Orthorhombic Ba6Al3InO12 from first principles

Ba6Al3InO12 was modelled from Ba3In2O6 (I4/mmm) by replacing 75% of the In by Al in an ordered pattern.

Method
Structure relaxed by r2SCAN in the program VASP. Also run on that structure: the hybrid HSE06 (VASP). Relaxed separately: PBEsol (VASP).

Computing times, on virtual CPUs of a shared Intel Xeon server
Method | k-points | One run
r2SCAN (VASP) | 4×4×4 | 3 min on 12 CPUs
PBEsol (VASP) | 4×4×4 | 2.8 min on 6 CPUs
r2SCANh (VASP) | 2×2×2 | 9.2 min on 8 CPUs
HSE06 (VASP) | 2×2×2 | 8.3 min on 8 CPUs
One run is the wall time to compute the 22-atom cell from scratch, at fixed geometry with those k-points, plus any analysis of its bands, orbitals and charges, which differs between methods.

A machine-learned potential finds that this structure, once disturbed, distorts and gains at least 84 meV per atom.

Structure
data_Ba6Al3InO12
_symmetry_space_group_name_H-M 'Amm2'
_symmetry_Int_Tables_number 38
_cell_length_a 5.583
_cell_length_b 5.583
_cell_length_c 21.738
_cell_angle_alpha 90
_cell_angle_beta 90
_cell_angle_gamma 90
loop_
_atom_site_label
_atom_site_fract_x
_atom_site_fract_y
_atom_site_fract_z
O1 0 0 0.6877
O2 0.5 0 0.1874
O3 0.5 0 0.8114
O4 0 0 0.3021
O5 0.2662 0.2663 0.4142
O6 0.25 0.2507 0.0883
Al1 0 0 0.6057
Al2 0.5 0 0.1054
Al3 0.5 0 0.8949
In1 0 0 0.3984
Ba1 0 0 0.0013
Ba2 0.5 0 0.5015
Ba3 0 0 0.8156
Ba4 0.5 0 0.3157
Ba5 0.5 0 0.6823
Ba6 0 0 0.1807

Properties
Property | Method and value
Band gap (eV) | r2SCAN gives 1.65, HSE06 gives 2.67, PBEsol gives 1.27
Formation energy (eV/atom) | r2SCAN gives −2.907, PBEsol gives −2.733
Volume per atom (Å³) | r2SCAN gives 15.40, PBEsol gives 15.12
Harmonic-mean electron mass (m_e) | r2SCAN gives 0.630

In r2SCAN the gap is direct in this ordered cell; the valence edge is mainly O p.

Stability
At 0 K, the machine-learned potential MACE-MPA-0 finds it unstable, with imaginary vibration at the zone centre (down to 243i cm⁻¹).